Relaxed structures: ThIr2Ge2

In ThIr2Ge2, one Ge atom in 12 (5-fold site) was replaced by As, In or Sn. All runs used one cell of 30 atoms, in which the atoms and the lattice relaxed.

ThIr2Ge2 (Cmme), relaxed in r2SCAN:
{"group": "Cmme", "cell": {"a": 6.016, "b": 6.025, "c": 10.128}, "sites": [["Ge", "4b", 0.25, 0, 0.5], ["Ge", "4g", 0, 0.25, 0.8682], ["Ir", "4a", 0.25, 0, 0], ["Ir", "4g", 0, 0.25, 0.6277], ["Th", "4g", 0, 0.25, 0.2543]]}

ThIr2Ge2 (Cmme), relaxed in PBEsol:
{"group": "Cmme", "cell": {"a": 5.966, "b": 5.976, "c": 10.11}, "sites": [["Ge", "4b", 0.25, 0, 0.5], ["Ge", "4g", 0, 0.25, 0.8675], ["Ir", "4a", 0.25, 0, 0], ["Ir", "4g", 0, 0.25, 0.6285], ["Th", "4g", 0, 0.25, 0.2523]]}

ThIr2Ge2 (Cmme), relaxed in r2SCAN+rVV10:
{"group": "Cmme", "cell": {"a": 5.996, "b": 6.005, "c": 10.101}, "sites": [["Ge", "4b", 0.25, 0, 0.5], ["Ge", "4g", 0, 0.25, 0.8681], ["Ir", "4a", 0.25, 0, 0], ["Ir", "4g", 0, 0.25, 0.6278], ["Th", "4g", 0, 0.25, 0.254]]}

ThIr2Ge2 (Cmme), relaxed in HSE06:
{"group": "Cmme", "cell": {"a": 6.0, "b": 6.004, "c": 10.086}, "sites": [["Ge", "4b", 0.25, 0, 0.5], ["Ge", "4g", 0, 0.25, 0.8682], ["Ir", "4a", 0.25, 0, 0], ["Ir", "4g", 0, 0.25, 0.6268], ["Th", "4g", 0, 0.25, 0.2554]]}

As substituting for Ge (5-fold site) in ThIr2Ge2 (Cmme), 1 in 12, relaxed in r2SCAN:
{"group": "Cmm2", "cell": {"a": 6.012, "b": 18.018, "c": 10.153}, "sites": [["As", "2a", 0, 0, 0.865], ["Ge", "2b", 0, 0.5, 0.1331], ["Ge", "4c", 0.25, 0.25, 0.5001], ["Ge", "4e", 0, 0.1669, 0.1329], ["Ge", "4e", 0, 0.3339, 0.8681], ["Ge", "8f", 0.2498, 0.0835, 0.5001], ["Ir", "2a", 0, 0, 0.627], ["Ir", "2b", 0, 0.5, 0.3729], ["Ir", "4c", 0.25, 0.25, 0.9993], ["Ir", "4e", 0, 0.1669, 0.3726], ["Ir", "4e", 0, 0.3334, 0.6282], ["Ir", "8f", 0.2481, 0.0828, 0.9999], ["Th", "2a", 0, 0, 0.255], ["Th", "2b", 0, 0.5, 0.7474], ["Th", "4e", 0, 0.1674, 0.7465], ["Th", "4e", 0, 0.3338, 0.252]]}

As substituting for Ge (5-fold site) in ThIr2Ge2 (Cmme), 1 in 12, relaxed in PBEsol:
{"group": "Cmm2", "cell": {"a": 5.966, "b": 17.871, "c": 10.132}, "sites": [["As", "2a", 0, 0, 0.8647], ["Ge", "2b", 0, 0.5, 0.1339], ["Ge", "4c", 0.25, 0.25, 0.5001], ["Ge", "4e", 0, 0.1668, 0.1333], ["Ge", "4e", 0, 0.3338, 0.8673], ["Ge", "8f", 0.2498, 0.0835, 0.5001], ["Ir", "2a", 0, 0, 0.6279], ["Ir", "2b", 0, 0.5, 0.3724], ["Ir", "4c", 0.25, 0.25, 0.9995], ["Ir", "4e", 0, 0.1669, 0.3717], ["Ir", "4e", 0, 0.3333, 0.6288], ["Ir", "8f", 0.2484, 0.0827, 0.9997], ["Th", "2a", 0, 0, 0.2535], ["Th", "2b", 0, 0.5, 0.7483], ["Th", "4e", 0, 0.1673, 0.7479], ["Th", "4e", 0, 0.3337, 0.2512]]}

As substituting for Ge (5-fold site) in ThIr2Ge2 (Cmme), 1 in 12, relaxed in HSE06:
{"group": "Cmm2", "cell": {"a": 5.988, "b": 17.944, "c": 10.122}, "sites": [["As", "2a", 0, 0, 0.8648], ["Ge", "2b", 0, 0.5, 0.1332], ["Ge", "4c", 0.25, 0.25, 0.5005], ["Ge", "4e", 0, 0.1668, 0.1331], ["Ge", "4e", 0, 0.3338, 0.8681], ["Ge", "8f", 0.2498, 0.0835, 0.4999], ["Ir", "2a", 0, 0, 0.6264], ["Ir", "2b", 0, 0.5, 0.3733], ["Ir", "4c", 0.25, 0.25, 0.9995], ["Ir", "4e", 0, 0.1671, 0.3732], ["Ir", "4e", 0, 0.3335, 0.6277], ["Ir", "8f", 0.2477, 0.0826, 0.9995], ["Th", "2a", 0, 0, 0.2553], ["Th", "2b", 0, 0.5, 0.7475], ["Th", "4e", 0, 0.1672, 0.7463], ["Th", "4e", 0, 0.3338, 0.2524]]}

In substituting for Ge (5-fold site) in ThIr2Ge2 (Cmme), 1 in 12, relaxed in r2SCAN:
{"group": "Cmm2", "cell": {"a": 6.066, "b": 18.221, "c": 10.132}, "sites": [["Ge", "2b", 0, 0.5, 0.1324], ["Ge", "4c", 0.25, 0.25, 0.5014], ["Ge", "4e", 0, 0.1678, 0.1325], ["Ge", "4e", 0, 0.3325, 0.8686], ["Ge", "8f", 0.2481, 0.4152, 0.4967], ["In", "2a", 0, 0, 0.8688], ["Ir", "2a", 0, 0, 0.6113], ["Ir", "2b", 0, 0.5, 0.3731], ["Ir", "4c", 0.25, 0.25, 0.9994], ["Ir", "4e", 0, 0.1683, 0.3737], ["Ir", "4e", 0, 0.3336, 0.6282], ["Ir", "8f", 0.2398, 0.4122, 0.0089], ["Th", "2a", 0, 0, 0.2515], ["Th", "2b", 0, 0.5, 0.7355], ["Th", "4e", 0, 0.1688, 0.7427], ["Th", "4e", 0, 0.333, 0.2559]]}

In substituting for Ge (5-fold site) in ThIr2Ge2 (Cmme), 1 in 12, relaxed in PBEsol:
{"group": "Cmm2", "cell": {"a": 6.017, "b": 18.064, "c": 10.113}, "sites": [["Ge", "2b", 0, 0.5, 0.1333], ["Ge", "4c", 0.25, 0.25, 0.5014], ["Ge", "4e", 0, 0.1681, 0.1335], ["Ge", "4e", 0, 0.3328, 0.8676], ["Ge", "8f", 0.2479, 0.4153, 0.4968], ["In", "2a", 0, 0, 0.8674], ["Ir", "2a", 0, 0, 0.6123], ["Ir", "2b", 0, 0.5, 0.3721], ["Ir", "4c", 0.25, 0.25, 0.9993], ["Ir", "4e", 0, 0.1681, 0.3728], ["Ir", "4e", 0, 0.3336, 0.6287], ["Ir", "8f", 0.2405, 0.4124, 0.0088], ["Th", "2a", 0, 0, 0.2489], ["Th", "2b", 0, 0.5, 0.7389], ["Th", "4e", 0, 0.1688, 0.7453], ["Th", "4e", 0, 0.3329, 0.2538]]}

In substituting for Ge (5-fold site) in ThIr2Ge2 (Cmme), 1 in 12, relaxed in HSE06:
{"group": "Cmm2", "cell": {"a": 6.046, "b": 18.159, "c": 10.097}, "sites": [["Ge", "2b", 0, 0.5, 0.1321], ["Ge", "4c", 0.25, 0.25, 0.5018], ["Ge", "4e", 0, 0.1676, 0.1325], ["Ge", "4e", 0, 0.3327, 0.8693], ["Ge", "8f", 0.2474, 0.415, 0.4966], ["In", "2a", 0, 0, 0.8673], ["Ir", "2a", 0, 0, 0.6096], ["Ir", "2b", 0, 0.5, 0.3733], ["Ir", "4c", 0.25, 0.25, 0.0001], ["Ir", "4e", 0, 0.1683, 0.3744], ["Ir", "4e", 0, 0.3337, 0.6282], ["Ir", "8f", 0.2407, 0.4126, 0.0085], ["Th", "2a", 0, 0, 0.2535], ["Th", "2b", 0, 0.5, 0.7347], ["Th", "4e", 0, 0.1689, 0.7417], ["Th", "4e", 0, 0.3328, 0.2567]]}

Sn substituting for Ge (5-fold site) in ThIr2Ge2 (Cmme), 1 in 12, relaxed in r2SCAN:
{"group": "Cmm2", "cell": {"a": 6.056, "b": 18.174, "c": 10.16}, "sites": [["Ge", "2b", 0, 0.5, 0.1351], ["Ge", "4c", 0.25, 0.25, 0.5005], ["Ge", "4e", 0, 0.1674, 0.1326], ["Ge", "4e", 0, 0.3334, 0.868], ["Ge", "8f", 0.2489, 0.415, 0.4975], ["Ir", "2a", 0, 0, 0.6139], ["Ir", "2b", 0, 0.5, 0.3748], ["Ir", "4c", 0.25, 0.25, 0.9989], ["Ir", "4e", 0, 0.1682, 0.3729], ["Ir", "4e", 0, 0.3331, 0.6279], ["Ir", "8f", 0.2415, 0.4134, 0.0075], ["Sn", "2a", 0, 0, 0.8675], ["Th", "2a", 0, 0, 0.2536], ["Th", "2b", 0, 0.5, 0.7362], ["Th", "4e", 0, 0.1697, 0.7436], ["Th", "4e", 0, 0.3331, 0.2553]]}

Sn substituting for Ge (5-fold site) in ThIr2Ge2 (Cmme), 1 in 12, relaxed in PBEsol:
{"group": "Cmm2", "cell": {"a": 6.01, "b": 18.017, "c": 10.139}, "sites": [["Ge", "2b", 0, 0.5, 0.1358], ["Ge", "4c", 0.25, 0.25, 0.5006], ["Ge", "4e", 0, 0.1677, 0.1334], ["Ge", "4e", 0, 0.3337, 0.8672], ["Ge", "8f", 0.2485, 0.415, 0.4975], ["Ir", "2a", 0, 0, 0.6141], ["Ir", "2b", 0, 0.5, 0.374], ["Ir", "4c", 0.25, 0.25, 0.9989], ["Ir", "4e", 0, 0.1681, 0.3722], ["Ir", "4e", 0, 0.3331, 0.6285], ["Ir", "8f", 0.2422, 0.4137, 0.0076], ["Sn", "2a", 0, 0, 0.8659], ["Th", "2a", 0, 0, 0.2518], ["Th", "2b", 0, 0.5, 0.7388], ["Th", "4e", 0, 0.1697, 0.7458], ["Th", "4e", 0, 0.3329, 0.2531]]}

Sn substituting for Ge (5-fold site) in ThIr2Ge2 (Cmme), 1 in 12, relaxed in r2SCAN+rVV10:
{"group": "Cmm2", "cell": {"a": 6.037, "b": 18.109, "c": 10.132}, "sites": [["Ge", "2b", 0, 0.5, 0.1352], ["Ge", "4c", 0.25, 0.25, 0.5006], ["Ge", "4e", 0, 0.1674, 0.1327], ["Ge", "4e", 0, 0.3334, 0.8679], ["Ge", "8f", 0.2487, 0.415, 0.4975], ["Ir", "2a", 0, 0, 0.6138], ["Ir", "2b", 0, 0.5, 0.3747], ["Ir", "4c", 0.25, 0.25, 0.999], ["Ir", "4e", 0, 0.1682, 0.3727], ["Ir", "4e", 0, 0.3331, 0.6281], ["Ir", "8f", 0.2417, 0.4135, 0.0073], ["Sn", "2a", 0, 0, 0.8671], ["Th", "2a", 0, 0, 0.2534], ["Th", "2b", 0, 0.5, 0.7369], ["Th", "4e", 0, 0.1695, 0.7439], ["Th", "4e", 0, 0.333, 0.2551]]}

Sn substituting for Ge (5-fold site) in ThIr2Ge2 (Cmme), 1 in 12, relaxed in HSE06:
{"group": "Cmm2", "cell": {"a": 6.034, "b": 18.114, "c": 10.123}, "sites": [["Ge", "2b", 0, 0.5, 0.1348], ["Ge", "4c", 0.25, 0.25, 0.5007], ["Ge", "4e", 0, 0.1673, 0.1326], ["Ge", "4e", 0, 0.3335, 0.8684], ["Ge", "8f", 0.2484, 0.4149, 0.4974], ["Ir", "2a", 0, 0, 0.6126], ["Ir", "2b", 0, 0.5, 0.3753], ["Ir", "4c", 0.25, 0.25, 0.9994], ["Ir", "4e", 0, 0.1683, 0.3736], ["Ir", "4e", 0, 0.3331, 0.6276], ["Ir", "8f", 0.2425, 0.4137, 0.007], ["Sn", "2a", 0, 0, 0.8663], ["Th", "2a", 0, 0, 0.2552], ["Th", "2b", 0, 0.5, 0.7361], ["Th", "4e", 0, 0.1695, 0.7425], ["Th", "4e", 0, 0.3331, 0.2562]]}
